Trigonal Hf2PtS6 from first principles

Hf2PtS6 was modelled from Hf2ZrSe6 (R-3; itself made from HfSe2 by substitution) by replacing Zr by Pt, then replacing Se by S.

We optimised the atoms and lattice with plane-wave r2SCAN+D3(BJ) in VASP, keeping the symmetry. We then ran the hybrid HSE06+D3(BJ) (VASP) and SCAN (VASP) on the result. For comparison we relaxed it with rev-vdW-DF2 (VASP).

Computing times, on virtual CPUs of a shared AMD EPYC server
Method | k-points | One run
r2SCAN+D3(BJ) (VASP) | 6×6×6 | 4.9 min on 1 CPU
rev-vdW-DF2 (VASP) | 6×6×6 | 3.3 min on 1 CPU
SCAN (VASP) | 6×6×6 | 4.4 min on 2 CPUs
TASK (VASP) | 6×6×6 | 3.1 min on 1 CPU
PBEsol0 (VASP) | 3×3×3 | 5.3 min on 6 CPUs
HSE06+D3(BJ) (VASP) | 3×3×3 | 4.8 min on 8 CPUs
One run is the wall time to compute the 9-atom cell from scratch, at fixed geometry with those k-points, plus any analysis of its bands, orbitals and charges, which differs between methods.

Spin-orbit coupling is left out of the properties listed below, though the crystal holds Pt. The formation energy's elemental references include the S8 molecule.

{"space_group": "R-3 (No. 148, hexagonal axes)", "abc_angstrom": [6.116, 6.116, 17.714], "angles": [90, 90, 120], "sites": [["S", "18f", 0.3479, 0.0132, 0.2522], ["Pt", "3a", 0, 0, 0], ["Hf", "6c", 0, 0, 0.3329]]}

Hf has 6 S at 2.53 Å; Pt has 6 S at 2.43 Å.

Property | Method and value
Band gap (eV) | r2SCAN+D3(BJ) gives 1.61, HSE06+D3(BJ) gives 2.10, rev-vdW-DF2 gives 1.26, SCAN gives 1.65
Formation energy (eV/atom) | r2SCAN+D3(BJ) gives −1.355, rev-vdW-DF2 gives −1.242
Volume per atom (Å³) | r2SCAN+D3(BJ) gives 21.25, rev-vdW-DF2 gives 21.09
Bulk modulus (GPa) | r2SCAN+D3(BJ) gives 37, rev-vdW-DF2 gives 35
Harmonic-mean electron mass (m_e) | SCAN gives 1.100
Harmonic-mean hole mass (m_e) | SCAN gives 0.58

In r2SCAN+D3(BJ) the gap is indirect; the valence edge is mainly S p; the conduction edge is mainly Pt d, Hf d and S p. The hybrid PBEsol0 in the program VASP disagrees on the band gap, giving 2.77 eV.